Relaxed structures: InN

In InN, one In atom in 16 was replaced by Hf or Pb. All runs used one cell of 32 atoms, in which the atoms and the lattice relaxed.

Hf substituting for In in InN (Fm-3m), 1 in 16, relaxed in PBEsol (Quantum ESPRESSO):
{"group": "Im-3m", "cell": {"a": 9.307}, "sites": [["Hf", "2a", 0, 0, 0], ["In", "6b", 0, 0, 0.5], ["In", "24h", 0, 0.2506, 0.2506], ["N", "8c", 0.25, 0.25, 0.25], ["N", "12d", 0, 0.25, 0.5], ["N", "12e", 0, 0, 0.2411]]}

Pb substituting for In in InN (Fm-3m), 1 in 16, relaxed in PBEsol (Quantum ESPRESSO):
{"group": "Im-3m", "cell": {"a": 9.337}, "sites": [["In", "6b", 0, 0, 0.5], ["In", "24h", 0, 0.2515, 0.2515], ["N", "8c", 0.25, 0.25, 0.25], ["N", "12d", 0, 0.25, 0.5], ["N", "12e", 0, 0, 0.257], ["Pb", "2a", 0, 0, 0]]}
